Relaxed structures: Hf2NiAl3

In Hf2NiAl3, one Hf atom in 8 was replaced by Mn, Zr or Nb. All runs used one cell of 24 atoms, in which the atoms and the lattice relaxed.

Hf2NiAl3 (R-3m), relaxed in SG4 (VASP):
{"group": "R-3m", "cell": {"a": 5.203, "c": 12.239}, "sites": [["Al", "9d", 0, 0.5, 0.5], ["Hf", "6c", 0, 0, 0.3734], ["Ni", "3a", 0, 0, 0]]}

Mn substituting for Hf in Hf2NiAl3 (R-3m), 1 in 8, spin-polarized, relaxed in r2SCAN (VASP) (doubtful: the run may have ended in a false, metastable or unconverged electronic or spin state):
{"group": "R3m", "cell": {"a": 10.348, "c": 12.109}, "sites": [["Al", "9b", 0.0829, 0.1658, 0.1674], ["Al", "9b", 0.1663, 0.0832, 0.8312], ["Al", "18c", 0.0854, 0.4178, 0.1677], ["Hf", "3a", 0, 0, 0.3849], ["Hf", "9b", 0.0033, 0.5016, 0.6259], ["Hf", "9b", 0.0137, 0.5068, 0.3718], ["Mn", "3a", 0, 0, 0.6183], ["Ni", "3a", 0, 0, 0.9989], ["Ni", "9b", 0.0006, 0.5003, 0.0009]]}

Mn substituting for Hf in Hf2NiAl3 (R-3m), 1 in 8, spin-polarized, relaxed in PBEsol (VASP):
{"group": "R3m", "cell": {"a": 10.36, "c": 12.058}, "sites": [["Al", "9b", 0.0829, 0.1658, 0.1668], ["Al", "9b", 0.1663, 0.0832, 0.8309], ["Al", "18c", 0.0842, 0.4167, 0.1674], ["Hf", "3a", 0, 0, 0.3812], ["Hf", "9b", 0.0021, 0.5011, 0.6258], ["Hf", "9b", 0.0078, 0.5039, 0.3728], ["Mn", "3a", 0, 0, 0.6248], ["Ni", "3a", 0, 0, 0.9984], ["Ni", "9b", 0.0016, 0.5008, 0.0007]]}

Zr substituting for Hf in Hf2NiAl3 (R-3m), 1 in 8, relaxed in r2SCAN (VASP):
{"group": "R3m", "cell": {"a": 10.437, "c": 12.295}, "sites": [["Al", "9b", 0.0832, 0.1664, 0.1661], ["Al", "9b", 0.1669, 0.0834, 0.8332], ["Al", "18c", 0.083, 0.4161, 0.167], ["Hf", "3a", 0, 0, 0.3729], ["Hf", "9b", 0.1669, 0.3337, 0.9599], ["Hf", "9b", 0.167, 0.3341, 0.7069], ["Ni", "3a", 0, 0, 0], ["Ni", "9b", 0.0038, 0.5019, 0.0001], ["Zr", "3a", 0, 0, 0.6264]]}

Zr substituting for Hf in Hf2NiAl3 (R-3m), 1 in 8, relaxed in PBEsol (VASP):
{"group": "R3m", "cell": {"a": 10.417, "c": 12.223}, "sites": [["Al", "9b", 0.0832, 0.1664, 0.1661], ["Al", "9b", 0.1668, 0.0834, 0.833], ["Al", "18c", 0.083, 0.4162, 0.1672], ["Hf", "3a", 0, 0, 0.373], ["Hf", "9b", 0.1668, 0.3337, 0.9599], ["Hf", "9b", 0.167, 0.334, 0.7069], ["Ni", "3a", 0, 0, 0.9999], ["Ni", "9b", 0.0038, 0.5019, 0.0001], ["Zr", "3a", 0, 0, 0.6262]]}

Nb substituting for Hf in Hf2NiAl3 (R-3m), 1 in 8, relaxed in r2SCAN (VASP):
{"group": "R3m", "cell": {"a": 10.391, "c": 12.234}, "sites": [["Al", "9b", 0.0831, 0.1663, 0.1651], ["Al", "9b", 0.1665, 0.0832, 0.8298], ["Al", "18c", 0.0851, 0.4179, 0.1692], ["Hf", "3a", 0, 0, 0.3771], ["Hf", "9b", 0.0002, 0.5001, 0.6264], ["Hf", "9b", 0.0038, 0.5019, 0.3734], ["Nb", "3a", 0, 0, 0.6239], ["Ni", "3a", 0, 0, 0.9985], ["Ni", "9b", 0.0079, 0.5039, 0.0006]]}

Nb substituting for Hf in Hf2NiAl3 (R-3m), 1 in 8, relaxed in PBEsol (VASP):
{"group": "R3m", "cell": {"a": 10.374, "c": 12.159}, "sites": [["Al", "9b", 0.0831, 0.1663, 0.1652], ["Al", "9b", 0.1664, 0.0832, 0.8296], ["Al", "18c", 0.0852, 0.4181, 0.1692], ["Hf", "3a", 0, 0, 0.3772], ["Hf", "9b", 0.0004, 0.5002, 0.6263], ["Hf", "9b", 0.0036, 0.5018, 0.3736], ["Nb", "3a", 0, 0, 0.6235], ["Ni", "3a", 0, 0, 0.9984], ["Ni", "9b", 0.0071, 0.5035, 0.0006]]}

Nb substituting for Hf in Hf2NiAl3 (R-3m), 1 in 8, relaxed in SG4 (VASP):
{"group": "R3m", "cell": {"a": 10.374, "c": 12.185}, "sites": [["Al", "9b", 0.0831, 0.1663, 0.1652], ["Al", "9b", 0.1664, 0.0832, 0.8296], ["Al", "18c", 0.0852, 0.4182, 0.1692], ["Hf", "3a", 0, 0, 0.3771], ["Hf", "9b", 0.0004, 0.5002, 0.6264], ["Hf", "9b", 0.0037, 0.5019, 0.3735], ["Nb", "3a", 0, 0, 0.6236], ["Ni", "3a", 0, 0, 0.9984], ["Ni", "9b", 0.0071, 0.5036, 0.0006]]}
